Relaxed structures: GeSe

Biaxial strain was applied to a sheet of GeSe in its plane. Positive strain is tensile. Only the atoms relaxed in the strained cells.

A sheet of GeSe, relaxed in LDA (Quantum ESPRESSO):
4
Lattice="4.0177 0 0 0 3.9103 0 0 0 15.7108" pbc="T T F"
Se 2.141 2.933 6.544
Ge 0.366 0.978 6.688
Ge 2.375 2.933 9.023
Se 0.132 0.978 9.166

A sheet of GeSe, +0.5% biaxial strain in its plane, relaxed in LDA (Quantum ESPRESSO):
4
Lattice="4.0398 0 0 0 3.9289 0 0 0 15.7108" pbc="T T F"
Se 2.145 2.947 6.55
Ge 0.376 0.982 6.686
Ge 2.396 2.947 9.025
Se 0.126 0.982 9.161

A sheet of GeSe, +1% biaxial strain in its plane, relaxed in LDA (Quantum ESPRESSO):
4
Lattice="4.0599 0 0 0 3.9485 0 0 0 15.7108" pbc="T T F"
Se 2.149 2.961 6.555
Ge 0.385 0.987 6.684
Ge 2.415 2.961 9.027
Se 0.119 0.987 9.156

A sheet of GeSe, +1.5% biaxial strain in its plane, relaxed in LDA (Quantum ESPRESSO):
4
Lattice="4.08 0 0 0 3.968 0 0 0 15.7108" pbc="T T F"
Se 2.152 2.976 6.561
Ge 0.395 0.992 6.682
Ge 2.435 2.976 9.029
Se 0.112 0.992 9.15
